Relaxed structures: NbB

In NbB, one B atom in 14 was replaced by Al, P or Ga. All runs used one cell of 28 atoms, in which the atoms and the lattice relaxed.

NbB (Cmcm), relaxed in HSE06:
{"group": "Cmcm", "cell": {"a": 3.281, "b": 8.702, "c": 3.156}, "sites": [["B", "4c", 0, 0.4412, 0.25], ["Nb", "4c", 0, 0.1451, 0.25]]}

Al substituting for B in NbB (Cmcm), 1 in 14, relaxed in r2SCAN:
28
Lattice="6.6591 0 3.2095 4.9945 -4.4088 -3.2099 4.9945 4.4088 -3.2099" pbc="T T T"
Nb 6.658 -1.274 -4.01
B 8.33 0.511 -4.007
Nb 9.922 -1.31 -3.947
B 11.654 0.602 -3.894
Nb 4.956 -3.085 -2.411
Nb 8.363 -3.085 -2.404
B 4.999 -0.514 -2.426
B 8.32 -0.514 -2.389
B 11.654 -0.512 -2.394
B 15.009 -0.509 -2.391
Nb 6.659 1.201 -2.408
Nb 9.978 1.279 -2.396
Nb 13.328 1.276 -2.392
Al 6.659 3.802 -2.408
Nb 3.397 -1.31 -0.869
B 1.665 0.602 -0.921
Nb 11.585 3.108 -0.874
B 9.989 -3.884 -0.803
Nb 6.66 -1.274 -0.805
Nb 9.989 -1.275 -0.803
B 4.989 0.511 -0.808
B 8.324 0.507 -0.803
B 11.654 0.507 -0.802
Nb 8.392 3.108 -0.731
B 4.969 -0.509 0.786
B 8.324 -0.512 0.788
Nb 6.649 1.276 0.786
Nb 10 1.279 0.791

Al substituting for B in NbB (Cmcm), 1 in 14, relaxed in PBEsol:
28
Lattice="6.6144 0 3.1941 4.9613 -4.382 -3.195 4.9613 4.382 -3.195" pbc="T T T"
Nb 6.615 -1.268 -3.993
B 8.275 0.51 -3.989
Nb 9.855 -1.303 -3.926
B 11.576 0.603 -3.878
Nb 4.925 -3.065 -2.401
Nb 8.305 -3.065 -2.392
B 4.966 -0.514 -2.415
B 8.264 -0.514 -2.378
B 11.576 -0.512 -2.384
B 14.911 -0.507 -2.38
Nb 6.615 1.192 -2.396
Nb 9.91 1.273 -2.385
Nb 13.24 1.27 -2.381
Al 6.615 3.773 -2.396
Nb 3.375 -1.303 -0.867
B 1.653 0.603 -0.915
Nb 11.506 3.087 -0.873
B 9.922 -3.858 -0.799
Nb 6.615 -1.268 -0.8
Nb 9.922 -1.269 -0.799
B 4.955 0.51 -0.804
B 8.268 0.507 -0.798
B 11.576 0.507 -0.801
Nb 8.338 3.087 -0.726
B 4.933 -0.507 0.782
B 8.268 -0.512 0.786
Nb 6.604 1.27 0.782
Nb 9.935 1.273 0.787

Al substituting for B in NbB (Cmcm), 1 in 14, relaxed in HSE06:
28
Lattice="6.6242 0 3.1995 4.968 -4.3862 -3.1993 4.968 4.3862 -3.1993" pbc="T T T"
Nb 6.623 -1.267 -3.997
B 8.286 0.513 -3.995
Nb 9.87 -1.304 -3.933
B 11.592 0.603 -3.884
Nb 4.93 -3.067 -2.403
Nb 8.318 -3.067 -2.396
B 4.972 -0.517 -2.418
B 8.276 -0.517 -2.381
B 11.592 -0.515 -2.388
B 14.931 -0.511 -2.383
Nb 6.624 1.193 -2.399
Nb 9.925 1.272 -2.388
Nb 13.257 1.269 -2.384
Al 6.624 3.781 -2.399
Nb 3.379 -1.304 -0.866
B 1.656 0.603 -0.915
Nb 11.524 3.092 -0.871
B 9.936 -3.86 -0.8
Nb 6.626 -1.267 -0.802
Nb 9.936 -1.268 -0.8
B 4.962 0.513 -0.804
B 8.28 0.509 -0.799
B 11.592 0.509 -0.8
Nb 8.348 3.092 -0.729
B 4.942 -0.511 0.784
B 8.28 -0.515 0.788
Nb 6.615 1.269 0.784
Nb 9.947 1.272 0.789

P substituting for B in NbB (Cmcm), 1 in 14, relaxed in r2SCAN:
28
Lattice="6.6468 0 3.1923 4.9849 -4.385 -3.192 4.9849 4.385 -3.192" pbc="T T T"
Nb 6.646 -1.271 -3.988
Nb 9.934 -1.288 -3.951
B 8.309 0.509 -3.984
B 11.631 0.587 -3.889
Nb 4.97 -3.099 -2.395
Nb 8.324 -3.099 -2.393
B 4.989 -0.511 -2.406
B 8.304 -0.511 -2.382
B 11.631 -0.512 -2.371
B 14.952 -0.509 -2.383
Nb 6.647 1.234 -2.394
Nb 9.964 1.273 -2.386
Nb 13.301 1.268 -2.386
P 6.647 3.798 -2.394
B 1.662 0.587 -0.899
B 9.97 -3.87 -0.798
Nb 3.359 -1.288 -0.836
Nb 6.647 -1.271 -0.8
Nb 9.97 -1.275 -0.798
B 4.984 0.509 -0.803
B 8.309 0.508 -0.801
B 11.631 0.508 -0.795
Nb 8.342 3.102 -0.76
Nb 11.598 3.102 -0.835
B 4.988 -0.509 0.787
B 8.309 -0.512 0.776
Nb 6.639 1.268 0.79
Nb 9.976 1.273 0.791

P substituting for B in NbB (Cmcm), 1 in 14, relaxed in PBEsol:
28
Lattice="6.6039 0 3.1777 4.9526 -4.358 -3.177 4.9526 4.358 -3.177" pbc="T T T"
Nb 6.603 -1.264 -3.97
B 8.256 0.508 -3.965
Nb 9.869 -1.281 -3.932
B 11.556 0.587 -3.872
Nb 4.938 -3.079 -2.384
Nb 8.269 -3.079 -2.382
B 4.957 -0.511 -2.395
B 8.25 -0.511 -2.371
B 11.556 -0.511 -2.361
B 14.857 -0.508 -2.371
Nb 6.604 1.228 -2.383
Nb 9.899 1.266 -2.374
Nb 13.215 1.262 -2.374
P 6.604 3.77 -2.383
B 1.651 0.587 -0.894
B 9.906 -3.844 -0.794
Nb 3.338 -1.281 -0.833
Nb 6.604 -1.264 -0.795
Nb 9.906 -1.268 -0.794
B 4.951 0.508 -0.8
B 8.255 0.507 -0.796
B 11.556 0.507 -0.792
Nb 8.289 3.081 -0.756
Nb 11.522 3.081 -0.832
B 4.954 -0.508 0.784
B 8.255 -0.511 0.773
Nb 6.596 1.262 0.786
Nb 9.912 1.266 0.787

P substituting for B in NbB (Cmcm), 1 in 14, relaxed in HSE06:
28
Lattice="6.6148 0 3.1817 4.9608 -4.3611 -3.1811 4.9608 4.3611 -3.1811" pbc="T T T"
Nb 6.614 -1.263 -3.975
B 8.269 0.51 -3.971
Nb 9.887 -1.281 -3.938
B 11.575 0.589 -3.876
Nb 4.946 -3.083 -2.386
Nb 8.283 -3.083 -2.385
B 4.965 -0.513 -2.398
B 8.264 -0.513 -2.374
B 11.575 -0.514 -2.363
B 14.88 -0.511 -2.375
Nb 6.614 1.229 -2.386
Nb 9.917 1.266 -2.378
Nb 13.236 1.261 -2.378
P 6.614 3.775 -2.386
B 1.654 0.589 -0.896
B 9.922 -3.845 -0.795
Nb 3.342 -1.281 -0.833
Nb 6.615 -1.263 -0.796
Nb 9.922 -1.268 -0.795
B 4.96 0.51 -0.8
B 8.27 0.51 -0.798
B 11.574 0.51 -0.792
Nb 8.301 3.085 -0.759
Nb 11.542 3.085 -0.831
B 4.964 -0.511 0.785
B 8.269 -0.514 0.774
Nb 6.607 1.261 0.788
Nb 9.927 1.266 0.788

Ga substituting for B in NbB (Cmcm), 1 in 14, relaxed in r2SCAN:
28
Lattice="6.6635 0 3.2075 4.998 -4.4061 -3.2083 4.998 4.4061 -3.2083" pbc="T T T"
Nb 6.664 -1.274 -4.008
B 8.333 0.513 -4.006
Nb 9.924 -1.308 -3.945
B 11.662 0.605 -3.89
Nb 4.956 -3.082 -2.412
Nb 8.371 -3.082 -2.401
B 5.004 -0.517 -2.424
B 8.324 -0.517 -2.389
B 11.662 -0.512 -2.393
B 15.014 -0.51 -2.391
Nb 6.664 1.199 -2.406
Nb 9.982 1.277 -2.397
Nb 13.337 1.276 -2.391
Ga 6.664 3.795 -2.406
Nb 3.404 -1.308 -0.868
B 1.666 0.605 -0.923
Nb 11.59 3.105 -0.873
B 9.996 -3.882 -0.803
Nb 6.664 -1.274 -0.805
Nb 9.996 -1.273 -0.803
B 4.995 0.513 -0.807
B 8.33 0.508 -0.802
B 11.662 0.508 -0.803
Nb 8.402 3.105 -0.732
B 4.977 -0.51 0.785
B 8.33 -0.512 0.788
Nb 6.654 1.276 0.786
Nb 10.009 1.277 0.792

Ga substituting for B in NbB (Cmcm), 1 in 14, relaxed in PBEsol:
28
Lattice="6.6206 0 3.1915 4.966 -4.3789 -3.1928 4.966 4.3789 -3.1928" pbc="T T T"
Nb 6.623 -1.268 -3.99
B 8.28 0.512 -3.987
Nb 9.86 -1.301 -3.924
B 11.587 0.606 -3.873
Nb 4.927 -3.063 -2.401
Nb 8.316 -3.063 -2.389
B 4.973 -0.517 -2.413
B 8.27 -0.517 -2.377
B 11.587 -0.511 -2.383
B 14.919 -0.508 -2.38
Nb 6.621 1.192 -2.395
Nb 9.917 1.27 -2.386
Nb 13.253 1.27 -2.38
Ga 6.621 3.767 -2.395
Nb 3.382 -1.301 -0.865
B 1.655 0.606 -0.917
Nb 11.514 3.085 -0.871
B 9.931 -3.856 -0.799
Nb 6.62 -1.268 -0.8
Nb 9.931 -1.267 -0.799
B 4.962 0.512 -0.803
B 8.276 0.508 -0.797
B 11.587 0.508 -0.801
Nb 8.349 3.085 -0.727
B 4.943 -0.508 0.781
B 8.276 -0.511 0.785
Nb 6.61 1.27 0.781
Nb 9.946 1.27 0.788

Ga substituting for B in NbB (Cmcm), 1 in 14, relaxed in HSE06:
28
Lattice="6.6311 0 3.1979 4.9735 -4.3838 -3.1982 4.9735 4.3838 -3.1982" pbc="T T T"
Nb 6.631 -1.267 -3.995
B 8.293 0.514 -3.994
Nb 9.874 -1.303 -3.932
B 11.604 0.608 -3.878
Nb 4.931 -3.064 -2.405
Nb 8.331 -3.064 -2.393
B 4.98 -0.52 -2.416
B 8.283 -0.52 -2.381
B 11.604 -0.514 -2.387
B 14.942 -0.512 -2.383
Nb 6.631 1.19 -2.399
Nb 9.933 1.27 -2.39
Nb 13.271 1.269 -2.383
Ga 6.631 3.773 -2.399
Nb 3.388 -1.303 -0.866
B 1.658 0.608 -0.92
Nb 11.532 3.089 -0.871
B 9.947 -3.858 -0.8
Nb 6.631 -1.267 -0.802
Nb 9.947 -1.267 -0.8
B 4.97 0.514 -0.803
B 8.289 0.51 -0.799
B 11.604 0.51 -0.801
Nb 8.361 3.089 -0.728
B 4.952 -0.512 0.783
B 8.289 -0.514 0.787
Nb 6.622 1.269 0.783
Nb 9.96 1.27 0.79
